Relaxed structures: CrCo2Ge

Biaxial strain was applied to CrCo2Ge in the (110) plane. Positive strain is tensile. The atoms and the rest of the lattice relaxed, so that the only stress is the imposed one.

CrCo2Ge (Fm-3m), spin-polarized, relaxed in PBEsol (VASP):
{"group": "Fm-3m", "cell": {"a": 5.658}, "sites": [["Co", "8c", 0.25, 0.25, 0.25], ["Cr", "4a", 0, 0, 0], ["Ge", "4b", 0, 0, 0.5]]}

CrCo2Ge (Fm-3m), spin-polarized, relaxed in LDA (GPAW):
{"group": "Fm-3m", "cell": {"a": 5.611}, "sites": [["Co", "8c", 0.25, 0.25, 0.25], ["Cr", "4a", 0, 0, 0], ["Ge", "4b", 0, 0, 0.5]]}

CrCo2Ge (Fm-3m), spin-polarized, relaxed in MS2 (GPAW):
{"group": "Fm-3m", "cell": {"a": 5.687}, "sites": [["Co", "8c", 0.25, 0.25, 0.25], ["Cr", "4a", 0, 0, 0], ["Ge", "4b", 0, 0, 0.5]]}

CrCo2Ge (Fm-3m), -1.5% biaxial strain in the (110) plane, spin-polarized, relaxed in PBEsol (VASP):
{"group": "Immm", "cell": {"a": 3.941, "b": 4.047, "c": 5.573}, "sites": [["Co", "4j", 0, 0.5, 0.2496], ["Cr", "2a", 0, 0, 0], ["Ge", "2c", 0, 0, 0.5]]}

CrCo2Ge (Fm-3m), -1.5% biaxial strain in the (110) plane, spin-polarized, relaxed in MS2 (GPAW):
{"group": "Immm", "cell": {"a": 3.961, "b": 4.062, "c": 5.601}, "sites": [["Co", "4j", 0, 0.5, 0.2497], ["Cr", "2a", 0, 0, 0], ["Ge", "2c", 0, 0, 0.5]]}

CrCo2Ge (Fm-3m), -3% biaxial strain in the (110) plane, spin-polarized, relaxed in PBEsol (VASP):
{"group": "Immm", "cell": {"a": 3.881, "b": 4.094, "c": 5.488}, "sites": [["Co", "4j", 0, 0.5, 0.2493], ["Cr", "2a", 0, 0, 0], ["Ge", "2c", 0, 0, 0.5]]}

CrCo2Ge (Fm-3m), -3% biaxial strain in the (110) plane, spin-polarized, relaxed in MS2 (GPAW):
{"group": "Immm", "cell": {"a": 3.901, "b": 4.103, "c": 5.516}, "sites": [["Co", "4j", 0, 0.5, 0.2495], ["Cr", "2a", 0, 0, 0], ["Ge", "2c", 0, 0, 0.5]]}

CrCo2Ge (Fm-3m), -4.5% biaxial strain in the (110) plane, spin-polarized, relaxed in PBEsol (VASP):
{"group": "Immm", "cell": {"a": 3.821, "b": 4.142, "c": 5.403}, "sites": [["Co", "4j", 0, 0.5, 0.2493], ["Cr", "2a", 0, 0, 0], ["Ge", "2c", 0, 0, 0.5]]}

CrCo2Ge (Fm-3m), -4.5% biaxial strain in the (110) plane, spin-polarized, relaxed in LDA (GPAW):
{"group": "Immm", "cell": {"a": 3.789, "b": 4.126, "c": 5.359}, "sites": [["Co", "4j", 0, 0.5, 0.2499], ["Cr", "2a", 0, 0, 0], ["Ge", "2c", 0, 0, 0.5]]}

CrCo2Ge (Fm-3m), -4.5% biaxial strain in the (110) plane, spin-polarized, relaxed in MS2 (GPAW):
{"group": "Immm", "cell": {"a": 3.84, "b": 4.145, "c": 5.431}, "sites": [["Co", "4j", 0, 0.5, 0.2493], ["Cr", "2a", 0, 0, 0], ["Ge", "2c", 0, 0, 0.5]]}

CrCo2Ge (Fm-3m), -4.5% biaxial strain in the (110) plane, other dimensions held, spin-polarized, relaxed in PBEsol (VASP):
{"group": "Immm", "cell": {"a": 3.821, "b": 4.001, "c": 5.403}, "sites": [["Co", "4j", 0, 0.5, 0.2496], ["Cr", "2a", 0, 0, 0], ["Ge", "2c", 0, 0, 0.5]]}

CrCo2Ge (Fm-3m), -4.5% biaxial strain in the (110) plane, other dimensions held, spin-polarized, relaxed in MS2 (GPAW):
{"group": "Immm", "cell": {"a": 3.84, "b": 4.021, "c": 5.431}, "sites": [["Co", "4j", 0, 0.5, 0.2496], ["Cr", "2a", 0, 0, 0], ["Ge", "2c", 0, 0, 0.5]]}
